Tetragonal MgSc2Rh from first principles

This crystal was modelled from MgSc2Ru (P4/mmm) by replacing Ru by Rh.

Method
Our DFT code relaxed the cell in r2SCAN, with our DFT code's soft PAW datasets, plane waves to 500 eV, Gaussian smearing of 0.1 eV. A copy was also relaxed with the hybrid HSE06 (our DFT code), PBEsol (our DFT code) and the machine-learned potential MACE-MPA-0.

Computing times, on virtual CPUs of a shared AMD EPYC server
Method | k-points | One run
r2SCAN (our DFT code) | 11×11×5 | 29 s on 1 CPU
r2SCAN (VASP) | 11×11×5 | not given
PBEsol (our DFT code) | 11×11×5 | 18 s on 1 CPU
SCAN (VASP) | 11×11×5 | not given
HSE06 (our DFT code) | 9×9×4 | 49 s on 2 CPUs
HSE12s (our DFT code) | 9×9×4 | 47 s on 2 CPUs
MACE-MPA-0 | n/a | under 1 s on 1 CPU
One run is the wall time to compute the 4-atom cell from scratch, at fixed geometry with those k-points, plus any analysis of its bands, orbitals and charges, which differs between methods.

r2SCAN: This metal's shear constants change too much with the k-mesh or smearing to give. The Fermi velocity is from interpolated bands, which at times puts it 10 to 20% too low. HSE06 tends to make a metal's bands too wide and its moments too large, so a GGA is often nearer to measurement. The density of states is a broadened average over interpolated bands, and can be 20% or more from the value at the Fermi level itself.

Structure
The crystal is tetragonal (P4/mmm). Its primitive cell in fractional coordinates:
a, b, c = 3.265, 3.265, 7.493 Å; α, β, γ = 90°, 90°, 90°
Mg 0 0 0.5
Sc 0.5 0.5 0.7916
Sc 0.5 0.5 0.2084
Rh 0 0 0

Properties
Property | r2SCAN | HSE06 | PBEsol | MACE-MPA-0
Formation energy (eV/atom) | −0.566 | −0.647 | −0.509 | −0.525
Volume per atom (Å³) | 19.98 | 19.81 | 19.54 | 20.02
Bulk modulus (GPa) | 71 | 75 | 68 | 65
Density of states at E_F (states/eV per atom) | 0.72 | 0.52 | 0.83 | n/a
Shear modulus (GPa) | n/a | 33 | n/a | 24
Debye temperature from elasticity (K) | n/a | 332 | n/a | 286
Highest phonon at Γ (cm⁻¹) | n/a | 251 | 242 | 215
Mean Fermi velocity (10⁵ m/s) | 3.1 | 3.8 | 2.7 | n/a

It has no band gap in r2SCAN, and the states at the Fermi level are mainly Sc d and Rh d. It has none in HSE06 or HSE12s either. With 14×14×6 k-points in place of 11×11×5, r2SCAN gives a density of states at E_F of 0.66 states/eV per atom and a mean Fermi velocity of 4.0 × 10⁵ m/s.

Stability
At 0 K, PBEsol finds no imaginary vibration at the zone centre.